Computed properties of VZrCSi (P4/mmm)

This crystal was built from HfZrCSi (P4/mmm; itself made from HfZrC2 by substitution) by replacing Hf by V.

Method
The DFT code relaxed the cell in PBEsol, with the DFT code's soft PAW datasets, plane waves to 420 eV, Gaussian smearing of 0.1 eV. A copy was also relaxed with the machine-learned potential MACE-MPA-0 and r2SCAN.

Computing times, on virtual CPUs of a shared Intel Xeon (Granite Rapids) server
Method | k-points | One run
PBEsol | 12×12×8 | 19 s on 1 CPU
r2SCAN | 12×12×8 | 82 s on 1 CPU
MACE-MPA-0 | n/a | under 1 s on 1 CPU
One run is the wall time to compute the 4-atom cell from scratch, at fixed geometry with those k-points, plus any analysis of its bands, orbitals and charges, which differs between methods.

A machine-learned potential finds that this structure, once disturbed, distorts and gains at least 122 meV per atom. The density of states is a broadened average over interpolated bands, and can be 20% or more from the value at the Fermi level itself. The formation energy's elemental references include diamond-cubic C.

Properties
Formation energy (eV/atom): PBEsol gives −0.177, MACE-MPA-0 gives −0.161, r2SCAN gives −0.209
Volume per atom (Å³): PBEsol gives 13.66, MACE-MPA-0 gives 13.93, r2SCAN gives 14.05
Bulk modulus (GPa): PBEsol gives 172, MACE-MPA-0 gives 124
Density of states at E_F (states/eV per atom): PBEsol gives 0.58, r2SCAN gives 0.59
Shear modulus (GPa): PBEsol gives 89, MACE-MPA-0 gives 64

It has no band gap in PBEsol, and the states at the Fermi level are mainly V d.

Stability
At 0 K, PBEsol finds it unstable, with imaginary vibration at the zone centre (down to 209i cm⁻¹).

Structure
The crystal is tetragonal (P4/mmm). Its primitive cell in JSON:
{"lattice_angstrom": [[3.3038, 0.0, 0.0], [0.0, 3.3038, 0.0], [0.0, 0.0, 5.0066]], "species": ["C", "Si", "Zr", "V"], "fractional": [[0.0, 0.0, 0.5], [0.5, 0.5, 0.0], [0.5, 0.5, 0.5], [0.0, 0.0, 0.0]]}